Relaxed structures: Ba2AgB2S6

In Ba2AgB2S6, a fraction x of the Ba atoms was replaced by Sr. Every composition used one cell of 11 atoms with 2 of these sites, and the atoms and the lattice relaxed.

Ba2AgB2S6 (C2/m), relaxed in WC (GPAW):
{"group": "C2/m", "cell": {"a": 11.695, "b": 6.261, "c": 7.307, "beta": 112.9}, "sites": [["Ag", "2a", 0, 0, 0], ["B", "4i", 0.0339, 0.5, 0.7673], ["Ba", "4i", 0.1921, 0, 0.7056], ["S", "4i", 0.1973, 0.5, 0.8278], ["S", "8j", 0.0604, 0.2568, 0.2808]]}

Ba2AgB2S6 (C2/m), relaxed in r2SCAN+D3(BJ) (VASP):
{"group": "C2/m", "cell": {"a": 11.785, "b": 6.3, "c": 7.322, "beta": 112.77}, "sites": [["Ag", "2a", 0, 0, 0], ["B", "4i", 0.0326, 0.5, 0.7673], ["Ba", "4i", 0.1917, 0, 0.705], ["S", "4i", 0.1942, 0.5, 0.8278], ["S", "8j", 0.0609, 0.2588, 0.2803]]}

Ba2AgB2S6 (C2/m), relaxed in TM (VASP):
{"group": "C2/m", "cell": {"a": 11.692, "b": 6.306, "c": 7.251, "beta": 111.91}, "sites": [["Ag", "2a", 0, 0, 0], ["B", "4i", 0.0343, 0.5, 0.7671], ["Ba", "4i", 0.1913, 0, 0.7047], ["S", "4i", 0.1967, 0.5, 0.8258], ["S", "8j", 0.0599, 0.2591, 0.2811]]}

BaSrAgB2S6 (Cm), relaxed in PBEsol (VASP) (doubtful: two programs disagree under PBEsol):
{"group": "Cm", "cell": {"a": 11.567, "b": 6.195, "c": 7.23, "beta": 113.97}, "sites": [["Ag", "2a", 0.0028, 0, 0.0038], ["B", "2a", 0.0301, 0.5, 0.7635], ["B", "2a", 0.4701, 0, 0.2369], ["Ba", "2a", 0.3089, 0.5, 0.2904], ["S", "2a", 0.1941, 0.5, 0.8155], ["S", "2a", 0.3022, 0, 0.157], ["S", "4b", 0.0656, 0.2539, 0.2932], ["S", "4b", 0.4328, 0.2423, 0.7186], ["Sr", "2a", 0.1952, 0, 0.7095]]}

BaSrAgB2S6 (Cm), relaxed in WC (GPAW):
{"group": "Cm", "cell": {"a": 11.573, "b": 6.211, "c": 7.238, "beta": 114.05}, "sites": [["Ag", "2a", 0.003, 0, 0.0042], ["B", "2a", 0.0304, 0.5, 0.7626], ["B", "2a", 0.4699, 0, 0.2377], ["Ba", "2a", 0.3082, 0.5, 0.2905], ["S", "2a", 0.1944, 0.5, 0.8136], ["S", "2a", 0.3016, 0, 0.1564], ["S", "4b", 0.0651, 0.2539, 0.2941], ["S", "4b", 0.4333, 0.2421, 0.7187], ["Sr", "2a", 0.1957, 0, 0.7092]]}

BaSrAgB2S6 (Cm), relaxed in r2SCAN+D3(BJ) (VASP):
{"group": "Cm", "cell": {"a": 11.655, "b": 6.248, "c": 7.262, "beta": 113.92}, "sites": [["Ag", "2a", 0.0026, 0, 0.0038], ["B", "2a", 0.0295, 0.5, 0.7633], ["B", "2a", 0.4708, 0, 0.2372], ["Ba", "2a", 0.3087, 0.5, 0.2915], ["S", "2a", 0.192, 0.5, 0.8157], ["S", "2a", 0.3043, 0, 0.1564], ["S", "4b", 0.0652, 0.2558, 0.2931], ["S", "4b", 0.4333, 0.2404, 0.7191], ["Sr", "2a", 0.1952, 0, 0.7079]]}

BaSrAgB2S6 (Cm), relaxed in TM (VASP):
{"group": "Cm", "cell": {"a": 11.565, "b": 6.25, "c": 7.208, "beta": 113.21}, "sites": [["Ag", "2a", 0.0024, 0, 0.0036], ["B", "2a", 0.0309, 0.5, 0.7632], ["B", "2a", 0.47, 0, 0.2377], ["Ba", "2a", 0.3091, 0.5, 0.2909], ["S", "2a", 0.1942, 0.5, 0.814], ["S", "2a", 0.3027, 0, 0.1582], ["S", "4b", 0.0648, 0.2557, 0.294], ["S", "4b", 0.4339, 0.2402, 0.718], ["Sr", "2a", 0.1931, 0, 0.7081]]}

Sr2AgB2S6 (C2/m), unstable to distortion according to a learned potential, relaxed in PBEsol (VASP) (doubtful: two programs disagree under PBEsol):
{"group": "C2/m", "cell": {"a": 11.43, "b": 6.155, "c": 7.129, "beta": 114.47}, "sites": [["Ag", "2a", 0, 0, 0], ["B", "4i", 0.0272, 0.5, 0.7598], ["S", "4i", 0.196, 0.5, 0.8309], ["S", "8j", 0.0712, 0.2553, 0.2932], ["Sr", "4i", 0.1932, 0, 0.7113]]}

Sr2AgB2S6 (C2/m), unstable to distortion according to a learned potential, relaxed in WC (GPAW):
{"group": "C2/m", "cell": {"a": 11.411, "b": 6.166, "c": 7.129, "beta": 114.48}, "sites": [["Ag", "2a", 0, 0, 0], ["B", "4i", 0.0273, 0.5, 0.7588], ["S", "4i", 0.1966, 0.5, 0.8307], ["S", "8j", 0.071, 0.2553, 0.2941], ["Sr", "4i", 0.1935, 0, 0.7113]]}

Sr2AgB2S6 (C2/m), unstable to distortion according to a learned potential, relaxed in TM (VASP):
{"group": "C2/m", "cell": {"a": 11.414, "b": 6.2, "c": 7.118, "beta": 113.73}, "sites": [["Ag", "2a", 0, 0, 0], ["B", "4i", 0.0272, 0.5, 0.7595], ["S", "4i", 0.1955, 0.5, 0.8305], ["S", "8j", 0.0707, 0.2569, 0.2942], ["Sr", "4i", 0.1913, 0, 0.7107]]}
